Relaxed structures: Ti2VO6

One point defect at a time was put into Ti2VO6: Ti vacancy; V vacancy; H interstitial. The perfect cell has 36 atoms. Its lattice was held, and the atoms relaxed.

Ti2VO6 (P42/mnm), spin-polarized, relaxed in PBEsol:
{"group": "P4_2/mnm", "cell": {"a": 4.574, "c": 8.696}, "sites": [["O", "4f", 0.1991, 0.8009, 0.5], ["O", "8j", 0.195, 0.805, 0.1624], ["Ti", "4e", 0, 0, 0.3329], ["V", "2a", 0, 0, 0]]}

Ti2VO6 (P42/mnm), spin-polarized, relaxed in r2SCAN:
{"group": "P4_2/mnm", "cell": {"a": 4.554, "c": 8.849}, "sites": [["O", "4f", 0.2037, 0.7963, 0.5], ["O", "8j", 0.1964, 0.8036, 0.1666], ["Ti", "4e", 0, 0, 0.3302], ["V", "2a", 0, 0, 0]]}

A neutral Ti vacancy in Ti2VO6 (P42/mnm), 36-atom cell, spin-polarized, relaxed in PBEsol:
35
Lattice="-4.574 4.574 0 -4.574 -4.574 0 4.574 0 8.6955" pbc="T T T"
O -3.205 -3.205 0.019
O -5.926 -1.352 0.029
O -1.369 -1.369 0.019
O -3.222 1.352 0.029
V 0 0 0.228
O -0.917 0.917 1.293
Ti -2.287 2.287 1.329
O -3.657 3.657 1.293
Ti -2.287 -2.287 1.373
O -3.69 -0.884 1.431
O -5.458 0.884 1.431
O -5.98 -1.406 2.947
Ti -4.574 0 2.938
O -3.168 1.406 2.947
O -3.154 -3.154 2.971
O -1.42 -1.42 2.971
V -2.287 -2.287 4.107
V -2.287 2.287 4.218
O -3.658 -0.916 4.341
O -5.49 0.916 4.341
O 1.039 -1.039 4.516
O -1.039 1.039 4.516
Ti 0 0 5.582
O -1.369 -1.369 5.796
O -3.191 1.383 5.838
O 1.369 1.369 5.796
O -1.383 3.191 5.838
Ti -4.574 0 5.934
Ti -2.287 -2.287 7.084
Ti -2.287 2.287 7.154
O -0.903 -3.671 7.29
O -3.671 -0.903 7.29
O 0.881 -0.881 7.368
O -0.881 0.881 7.368
V 0 0 8.61

A neutral Ti vacancy in Ti2VO6 (P42/mnm), 36-atom cell, spin-polarized, relaxed in r2SCAN:
35
Lattice="-4.5535 4.5535 0 -4.5535 -4.5535 0 4.5535 0 8.8494" pbc="T T T"
O -3.191 -3.191 0.02
O -1.363 -1.363 0.02
O -5.898 -1.344 0.033
O -3.209 1.344 0.033
V 0 0 0.232
O -0.91 0.91 1.306
Ti -2.277 2.277 1.347
O -3.644 3.644 1.306
Ti -2.277 -2.277 1.388
O -3.673 -0.88 1.464
O -5.434 0.88 1.464
O -3.14 -3.14 3.023
O -5.958 -1.404 2.997
O -1.414 -1.414 3.023
Ti -4.554 0 2.996
O -3.149 1.404 2.997
V -2.277 -2.277 4.155
V -2.277 2.277 4.283
O -3.642 -0.911 4.417
O -5.465 0.911 4.417
O 1.035 -1.035 4.598
O -1.035 1.035 4.598
Ti 0 0 5.684
O -1.362 -1.362 5.902
O -3.175 1.379 5.95
O 1.362 1.362 5.902
O -1.379 3.175 5.95
Ti -4.554 0 6.043
Ti -2.277 -2.277 7.198
Ti -2.277 2.277 7.28
O -0.898 -3.655 7.416
O -3.655 -0.898 7.416
O 0.875 -0.875 7.51
O -0.875 0.875 7.51
V 0 0 8.763

A neutral V vacancy in Ti2VO6 (P42/mnm), 36-atom cell, spin-polarized, relaxed in PBEsol:
{"group": "Immm", "cell": {"a": 6.469, "b": 6.469, "c": 17.391}, "sites": [["O", "4g", 0, 0.3105, 0], ["O", "4h", 0, 0.2967, 0.5], ["O", "8l", 0, 0.3045, 0.3267], ["O", "8l", 0, 0.3058, 0.1719], ["O", "8m", 0.1906, 0, 0.4204], ["O", "8m", 0.2044, 0, 0.2528], ["O", "8m", 0.2136, 0, 0.0923], ["Ti", "4i", 0, 0, 0.1558], ["Ti", "4i", 0, 0, 0.3287], ["Ti", "4j", 0, 0.5, 0.0764], ["Ti", "4j", 0, 0.5, 0.4162], ["V", "2c", 0, 0, 0.5], ["V", "4j", 0, 0.5, 0.2456]]}

A neutral V vacancy in Ti2VO6 (P42/mnm), 36-atom cell, spin-polarized, relaxed in r2SCAN:
{"group": "Immm", "cell": {"a": 6.44, "b": 6.44, "c": 17.699}, "sites": [["O", "4g", 0, 0.3105, 0], ["O", "4h", 0, 0.297, 0.5], ["O", "8l", 0, 0.3046, 0.3265], ["O", "8l", 0, 0.3067, 0.1721], ["O", "8m", 0.19, 0, 0.4204], ["O", "8m", 0.2043, 0, 0.253], ["O", "8m", 0.2129, 0, 0.0932], ["Ti", "4i", 0, 0, 0.1566], ["Ti", "4i", 0, 0, 0.329], ["Ti", "4j", 0, 0.5, 0.0754], ["Ti", "4j", 0, 0.5, 0.416], ["V", "2c", 0, 0, 0.5], ["V", "4j", 0, 0.5, 0.2449]]}

A neutral H interstitial in Ti2VO6 (P42/mnm), 36-atom cell, spin-polarized, relaxed in PBEsol:
{"group": "I-4", "cell": {"a": 6.469, "c": 17.391}, "sites": [["H", "2c", 0, 0.5, 0.25], ["O", "8g", 0.0447, 0.2436, 0.8742], ["O", "8g", 0.049, 0.2524, 0.0445], ["O", "8g", 0.0502, 0.2446, 0.7075], ["O", "8g", 0.0508, 0.2803, 0.2079], ["O", "8g", 0.0535, 0.2427, 0.3762], ["O", "8g", 0.0552, 0.2534, 0.5429], ["Ti", "8g", 0.2288, 0.2495, 0.7934], ["Ti", "8g", 0.2394, 0.2578, 0.9621], ["V", "8g", 0.2255, 0.7465, 0.3745]]}

A neutral H interstitial in Ti2VO6 (P42/mnm), 36-atom cell, spin-polarized, relaxed in r2SCAN:
{"group": "I-4", "cell": {"a": 6.44, "c": 17.699}, "sites": [["H", "2c", 0, 0.5, 0.25], ["O", "8g", 0.0452, 0.2443, 0.8744], ["O", "8g", 0.0486, 0.2521, 0.0433], ["O", "8g", 0.0494, 0.246, 0.7088], ["O", "8g", 0.0512, 0.2775, 0.2093], ["O", "8g", 0.0532, 0.2428, 0.3761], ["O", "8g", 0.056, 0.2529, 0.5413], ["Ti", "8g", 0.2253, 0.2465, 0.7931], ["Ti", "8g", 0.2337, 0.2607, 0.9624], ["V", "8g", 0.2222, 0.7478, 0.3746]]}
